Relaxed structures: MgTi2Rh3

In MgTi2Rh3, every Ti atom was replaced by V or Nb. Each began in the structure of MgTi2Rh3, and the atoms and the lattice relaxed within its symmetry.

MgTi2Rh3 (P4/mmm), relaxed in optB88-vdW (VASP):
{"group": "P4/mmm", "cell": {"a": 3.12, "c": 9.229}, "sites": [["Mg", "1a", 0, 0, 0], ["Rh", "1d", 0.5, 0.5, 0.5], ["Rh", "2h", 0.5, 0.5, 0.1798], ["Ti", "2g", 0, 0, 0.3313]]}

MgTi2Rh3 (P4/mmm), relaxed in r2SCAN+rVV10 (our DFT code):
{"group": "P4/mmm", "cell": {"a": 3.096, "c": 9.182}, "sites": [["Mg", "1a", 0, 0, 0], ["Rh", "1d", 0.5, 0.5, 0.5], ["Rh", "2h", 0.5, 0.5, 0.18], ["Ti", "2g", 0, 0, 0.3309]]}

MgV2Rh3 (P4/mmm), relaxed in optB88-vdW (VASP):
{"group": "P4/mmm", "cell": {"a": 2.846, "c": 10.503}, "sites": [["Mg", "1a", 0, 0, 0], ["Rh", "1d", 0.5, 0.5, 0.5], ["Rh", "2h", 0.5, 0.5, 0.18], ["V", "2g", 0, 0, 0.3313]]}

MgV2Rh3 (P4/mmm), relaxed in HSE06 (our DFT code):
{"group": "P4/mmm", "cell": {"a": 2.845, "c": 10.289}, "sites": [["Mg", "1a", 0, 0, 0], ["Rh", "1d", 0.5, 0.5, 0.5], ["Rh", "2h", 0.5, 0.5, 0.1842], ["V", "2g", 0, 0, 0.33]]}

MgV2Rh3 (P4/mmm), relaxed in HISS (our DFT code):
{"group": "P4/mmm", "cell": {"a": 2.853, "c": 10.239}, "sites": [["Mg", "1a", 0, 0, 0], ["Rh", "1d", 0.5, 0.5, 0.5], ["Rh", "2h", 0.5, 0.5, 0.1875], ["V", "2g", 0, 0, 0.3313]]}

MgNb2Rh3 (P4/mmm), relaxed in optB88-vdW (VASP):
{"group": "P4/mmm", "cell": {"a": 2.948, "c": 10.837}, "sites": [["Mg", "1a", 0, 0, 0], ["Nb", "2g", 0, 0, 0.3244], ["Rh", "1d", 0.5, 0.5, 0.5], ["Rh", "2h", 0.5, 0.5, 0.1608]]}

MgNb2Rh3 (P4/mmm), relaxed in r2SCAN+rVV10 (our DFT code):
{"group": "P4/mmm", "cell": {"a": 2.925, "c": 10.709}, "sites": [["Mg", "1a", 0, 0, 0], ["Nb", "2g", 0, 0, 0.3243], ["Rh", "1d", 0.5, 0.5, 0.5], ["Rh", "2h", 0.5, 0.5, 0.1617]]}

MgNb2Rh3 (P4/mmm), relaxed in HSE06 (our DFT code):
{"group": "P4/mmm", "cell": {"a": 2.929, "c": 10.661}, "sites": [["Mg", "1a", 0, 0, 0], ["Nb", "2g", 0, 0, 0.3239], ["Rh", "1d", 0.5, 0.5, 0.5], ["Rh", "2h", 0.5, 0.5, 0.1627]]}

MgNb2Rh3 (P4/mmm), relaxed in HISS (our DFT code):
{"group": "P4/mmm", "cell": {"a": 2.925, "c": 10.614}, "sites": [["Mg", "1a", 0, 0, 0], ["Nb", "2g", 0, 0, 0.3236], ["Rh", "1d", 0.5, 0.5, 0.5], ["Rh", "2h", 0.5, 0.5, 0.1623]]}

MgV2Rh3 (P4/mmm), held on the lattice of MgTi2Rh3, spin-polarized, relaxed in r2SCAN (our DFT code):
{"group": "P4/mmm", "cell": {"a": 3.106, "c": 9.214}, "sites": [["Mg", "1a", 0, 0, 0], ["Rh", "1d", 0.5, 0.5, 0.5], ["Rh", "2h", 0.5, 0.5, 0.1886], ["V", "2g", 0, 0, 0.3372]]}

MgV2Rh3 (P4/mmm), held on the lattice of MgTi2Rh3, spin-polarized, relaxed in PBEsol (our DFT code):
{"group": "P4/mmm", "cell": {"a": 3.086, "c": 9.173}, "sites": [["Mg", "1a", 0, 0, 0], ["Rh", "1d", 0.5, 0.5, 0.5], ["Rh", "2h", 0.5, 0.5, 0.1917], ["V", "2g", 0, 0, 0.3404]]}

MgV2Rh3 (P4/mmm), held on the lattice of MgTi2Rh3, spin-polarized, relaxed in optB88-vdW (VASP):
{"group": "P4/mmm", "cell": {"a": 3.12, "c": 9.23}, "sites": [["Mg", "1a", 0, 0, 0], ["Rh", "1d", 0.5, 0.5, 0.5], ["Rh", "2h", 0.5, 0.5, 0.189], ["V", "2g", 0, 0, 0.3387]]}

MgV2Rh3 (P4/mmm), held on the lattice of MgTi2Rh3, spin-polarized, relaxed in r2SCAN+rVV10 (our DFT code):
{"group": "P4/mmm", "cell": {"a": 3.096, "c": 9.182}, "sites": [["Mg", "1a", 0, 0, 0], ["Rh", "1d", 0.5, 0.5, 0.5], ["Rh", "2h", 0.5, 0.5, 0.1876], ["V", "2g", 0, 0, 0.337]]}

MgV2Rh3 (P4/mmm), held on the lattice of MgTi2Rh3, spin-polarized, relaxed in HSE06 (our DFT code):
{"group": "P4/mmm", "cell": {"a": 3.103, "c": 9.174}, "sites": [["Mg", "1a", 0, 0, 0], ["Rh", "1d", 0.5, 0.5, 0.5], ["Rh", "2h", 0.5, 0.5, 0.1906], ["V", "2g", 0, 0, 0.3392]]}

MgV2Rh3 (P4/mmm), held on the lattice of MgTi2Rh3, spin-polarized, relaxed in HISS (our DFT code):
{"group": "P4/mmm", "cell": {"a": 3.095, "c": 9.147}, "sites": [["Mg", "1a", 0, 0, 0], ["Rh", "1d", 0.5, 0.5, 0.5], ["Rh", "2h", 0.5, 0.5, 0.1765], ["V", "2g", 0, 0, 0.3333]]}
